Pb2SbBi (C2/m)

This crystal was built from Pb2SbAs (C2/m; itself made from SnSb by substitution) by replacing As by Bi.

Method
We optimised the atoms and lattice with plane-wave PBEsol in GPAW, keeping the symmetry. For comparison we relaxed it with the machine-learned potential PET-MAD-S 1.6.

Computing times, on virtual CPUs of a shared server
Method | k-points | One run
PBEsol (GPAW) | 10×10×5 | 3 min on 4 CPUs
rSCAN (VASP) | 10×10×5 | not given
PET-MAD-S 1.6 | n/a | under 1 s on 1 CPU
One run is the wall time to compute the 4-atom cell from scratch, at fixed geometry with those k-points, plus any analysis of its bands, orbitals and charges, which differs between methods.

The relaxed crystal lies within 0.1 Å of the higher symmetry R-3m. In a test of crystals so near a higher symmetry, about one in twenty had stopped over 1 meV per atom short of its minimum. The density of states is a broadened average over interpolated bands, and can be 20% or more from the value at the Fermi level itself. The Fermi velocity is from interpolated bands, which at times puts it 10 to 20% too low.

Structure
The crystal is monoclinic (C2/m). Its primitive cell in extended XYZ format, in Å:
4
Lattice="-2.1996 -3.8503 0.002 2.1996 -3.8503 0.002 0 2.5313 7.4403" pbc="T T T"
Bi 0 1.266 3.72
Sb 0 -3.85 0.002
Pb 0 -3.88 5.661
Pb 0 -1.289 1.784

Stability
At 0 K, local-orbital LDA in the program SIESTA finds no imaginary vibration at the zone centre, though PET-MAD-S 1.6 finds a vibration that is very soft or unstable. In PBEsol it is unstable against its elements.

Properties
Formation energy (eV/atom): PBEsol gives 0.076, PET-MAD-S 1.6 gives 0.044
Volume per atom (Å³): PBEsol gives 31.51, PET-MAD-S 1.6 gives 32.84
Bulk modulus (GPa): PET-MAD-S 1.6 gives 45
Density of states at E_F (states/eV per atom): PBEsol gives 0.69
Shear modulus (GPa): PET-MAD-S 1.6 gives 18
Debye temperature from elasticity (K): PET-MAD-S 1.6 gives 143
Highest phonon at Γ (cm⁻¹): PET-MAD-S 1.6 gives 92
Mean Fermi velocity (10⁵ m/s): PBEsol gives 10.0

It has no band gap in PBEsol, and the states at the Fermi level are mainly Bi p and Sb p. With 13×13×7 k-points in place of 10×10×5, PBEsol gives a density of states at E_F of 0.63 states/eV per atom and a mean Fermi velocity of 11.1 × 10⁵ m/s.